Relaxed structures: TaMoN

In TaMoN, every Mo atom was replaced by Al, Ti, Cr or Nb. Each began in the structure of TaMoN, and the atoms and the lattice relaxed within its symmetry.

TaMoN (P4/nmm), relaxed in LAK (VASP):
{"group": "P4/nmm", "origin": 2, "cell": {"a": 3.105, "c": 7.934}, "sites": [["Mo", "2c", 0.25, 0.25, 0.4024], ["N", "2c", 0.25, 0.25, 0.1213], ["Ta", "2c", 0.25, 0.25, 0.8319]]}

TaAlN (P4/nmm), unstable to distortion according to a learned potential, relaxed in r2SCAN (VASP):
{"group": "P4/nmm", "origin": 2, "cell": {"a": 2.931, "c": 9.161}, "sites": [["Al", "2c", 0.25, 0.25, 0.3831], ["N", "2c", 0.25, 0.25, 0.0943], ["Ta", "2c", 0.25, 0.25, 0.8469]]}

TaAlN (P4/nmm), unstable to distortion according to a learned potential, relaxed in LAK (VASP):
{"group": "P4/nmm", "origin": 2, "cell": {"a": 2.932, "c": 9.386}, "sites": [["Al", "2c", 0.25, 0.25, 0.3821], ["N", "2c", 0.25, 0.25, 0.0914], ["Ta", "2c", 0.25, 0.25, 0.847]]}

TaTiN (P4/nmm), relaxed in LAK (VASP):
{"group": "P4/nmm", "origin": 2, "cell": {"a": 3.076, "c": 8.292}, "sites": [["N", "2c", 0.25, 0.25, 0.1171], ["Ta", "2c", 0.25, 0.25, 0.8371], ["Ti", "2c", 0.25, 0.25, 0.3968]]}

TaCrN (P4/nmm), relaxed in LAK (VASP):
{"group": "P4/nmm", "origin": 2, "cell": {"a": 3.017, "c": 7.503}, "sites": [["Cr", "2c", 0.25, 0.25, 0.4154], ["N", "2c", 0.25, 0.25, 0.1312], ["Ta", "2c", 0.25, 0.25, 0.8161]]}

TaNbN (P4/nmm), relaxed in r2SCAN (VASP):
{"group": "P4/nmm", "origin": 2, "cell": {"a": 3.137, "c": 7.998}, "sites": [["N", "2c", 0.25, 0.25, 0.1183], ["Nb", "2c", 0.25, 0.25, 0.3993], ["Ta", "2c", 0.25, 0.25, 0.8387]]}

TaNbN (P4/nmm), relaxed in BEEF-vdW (VASP):
{"group": "P4/nmm", "origin": 2, "cell": {"a": 3.15, "c": 8.037}, "sites": [["N", "2c", 0.25, 0.25, 0.1184], ["Nb", "2c", 0.25, 0.25, 0.399], ["Ta", "2c", 0.25, 0.25, 0.8392]]}

TaNbN (P4/nmm), relaxed in LAK (VASP):
{"group": "P4/nmm", "origin": 2, "cell": {"a": 3.159, "c": 8.145}, "sites": [["N", "2c", 0.25, 0.25, 0.1159], ["Nb", "2c", 0.25, 0.25, 0.3974], ["Ta", "2c", 0.25, 0.25, 0.8376]]}
